Trigonal Hf6CN from first principles

The starting structure is a calculated one from the Alexandria database (agm005789987).

Structure relaxed by r2SCAN in our DFT code. Also run on that structure: MS-B86bl (VASP). Relaxed separately: PBEsol (our DFT code) and the machine-learned potential SevenNet-0.

Computing times, on virtual CPUs of a shared AMD EPYC server
Method | k-points | One run
r2SCAN (our DFT code) | 7×7×3 | 61 s on 2 CPUs
r2SCAN (VASP) | 7×7×3 | not given
PBEsol (our DFT code) | 7×7×3 | 69 s on 1 CPU
r2SCAN+rVV10 (VASP) | 7×7×3 | not given
MS-B86bl (VASP) | 7×7×3 | not given
HSE06 (our DFT code) | 7×7×3 | 46 s on 16 CPUs
HSE03 (our DFT code) | 7×7×3 | 60 s on 16 CPUs
SevenNet-0 | n/a | under 1 s on 1 CPU
One run is the wall time to compute the 16-atom cell from scratch, at fixed geometry with those k-points, plus any analysis of its bands, orbitals and charges, which differs between methods.

The formation energy's elemental references include diamond-cubic C. MS-B86bl is a meta-GGA “made simple”, meant for molecules on metals. The density of states is a broadened average over interpolated bands, and can be 20% or more from the value at the Fermi level itself.

{"space_group": "P-31c (No. 163)", "abc_angstrom": [5.606, 5.606, 10.434], "angles": [90, 90, 120], "sites": [["C", "2c", 0.3333, 0.6667, 0.25], ["N", "2b", 0, 0, 0], ["Hf", "12i", 0.0118, 0.3326, 0.124]]}

Method | Formation energy (eV/atom) | Bulk modulus (GPa) | Density of states within 0.4 eV of E_F (states/eV per atom) | Shear modulus (GPa)
r2SCAN | −0.774 | n/a | 0.67 | n/a
PBEsol | −0.734 | 153 | 0.74 | 75
SevenNet-0 | −0.804 | 150 | n/a | 40
MS-B86bl | n/a | n/a | 0.73 | n/a

At 0 K, PBEsol finds no imaginary vibration at the zone centre.